Relaxed structures: TaNbCo3Al3

One point defect at a time was put into TaNbCo3Al3: Al vacancy (12-fold site); Ta-on-Nb antisite. The perfect cell has 32 atoms. Its lattice was held, and the atoms relaxed.

A neutral Al vacancy (12-fold site) in TaNbCo3Al3 (P4mm), 32-atom cell, spin-polarized, relaxed in r2SCAN:
{"group": "Imm2", "cell": {"a": 7.708, "b": 7.708, "c": 15.158}, "sites": [["Al", "2a", 0, 0, 0.1355], ["Al", "2a", 0, 0, 0.6304], ["Al", "2b", 0, 0.5, 0.1338], ["Al", "4c", 0.2487, 0, 0.4794], ["Al", "4c", 0.2491, 0.5, 0.4805], ["Al", "8e", 0.2476, 0.2504, 0.6319], ["Co", "2a", 0, 0, 0.3642], ["Co", "2a", 0, 0, 0.8746], ["Co", "2b", 0, 0.5, 0.3738], ["Co", "2b", 0, 0.5, 0.8725], ["Co", "4d", 0, 0.243, 0.751], ["Co", "4d", 0, 0.2513, 0.2545], ["Co", "8e", 0.2454, 0.252, 0.8709], ["Nb", "4d", 0, 0.2469, 0.4899], ["Nb", "4d", 0, 0.2508, 0.9915], ["Ta", "4c", 0.2337, 0.5, 0.7672], ["Ta", "4c", 0.2483, 0, 0.7715]]}

A neutral Al vacancy (12-fold site) in TaNbCo3Al3 (P4mm), 32-atom cell, spin-polarized, relaxed in PBEsol:
{"group": "Imm2", "cell": {"a": 7.666, "b": 7.666, "c": 14.826}, "sites": [["Al", "2a", 0, 0, 0.1362], ["Al", "2a", 0, 0, 0.6334], ["Al", "2b", 0, 0.5, 0.1336], ["Al", "4c", 0.2475, 0, 0.4815], ["Al", "4c", 0.2494, 0.5, 0.4831], ["Al", "8e", 0.243, 0.2515, 0.6328], ["Co", "2a", 0, 0, 0.3631], ["Co", "2a", 0, 0, 0.8719], ["Co", "2b", 0, 0.5, 0.3723], ["Co", "2b", 0, 0.5, 0.8735], ["Co", "4d", 0, 0.2419, 0.747], ["Co", "4d", 0, 0.2477, 0.241], ["Co", "8e", 0.2489, 0.2474, 0.3693], ["Nb", "4d", 0, 0.2498, 0.9983], ["Nb", "4d", 0, 0.2502, 0.4953], ["Ta", "4c", 0.2323, 0.5, 0.7685], ["Ta", "4c", 0.248, 0.5, 0.2724]]}

A neutral Ta-on-Nb antisite in TaNbCo3Al3 (P4mm), 32-atom cell, spin-polarized, relaxed in r2SCAN:
{"group": "I4mm", "cell": {"a": 7.708, "c": 15.158}, "sites": [["Al", "8c", 0.2495, 0.2495, 0.4802], ["Al", "8d", 0, 0.2494, 0.1319], ["Al", "8d", 0, 0.25, 0.6314], ["Co", "2a", 0, 0, 0.2546], ["Co", "2a", 0, 0, 0.7532], ["Co", "4b", 0, 0.5, 0.2537], ["Co", "8d", 0, 0.2486, 0.8724], ["Co", "8d", 0, 0.2513, 0.3709], ["Nb", "2a", 0, 0, 0.4888], ["Nb", "4b", 0, 0.5, 0.4894], ["Ta", "2a", 0, 0, 0.9884], ["Ta", "8c", 0.249, 0.249, 0.7704]]}

A neutral Ta-on-Nb antisite in TaNbCo3Al3 (P4mm), 32-atom cell, spin-polarized, relaxed in PBEsol:
{"group": "I4mm", "cell": {"a": 7.666, "c": 14.826}, "sites": [["Al", "8c", 0.2488, 0.2488, 0.4824], ["Al", "8d", 0, 0.2469, 0.1326], ["Al", "8d", 0, 0.2511, 0.6335], ["Co", "2a", 0, 0, 0.2479], ["Co", "2a", 0, 0, 0.7417], ["Co", "4b", 0, 0.5, 0.2426], ["Co", "8d", 0, 0.2506, 0.3705], ["Co", "8d", 0, 0.2517, 0.8708], ["Nb", "2a", 0, 0, 0.4979], ["Nb", "4b", 0, 0.5, 0.4962], ["Ta", "2a", 0, 0, 0.9886], ["Ta", "8c", 0.2492, 0.2492, 0.2717]]}
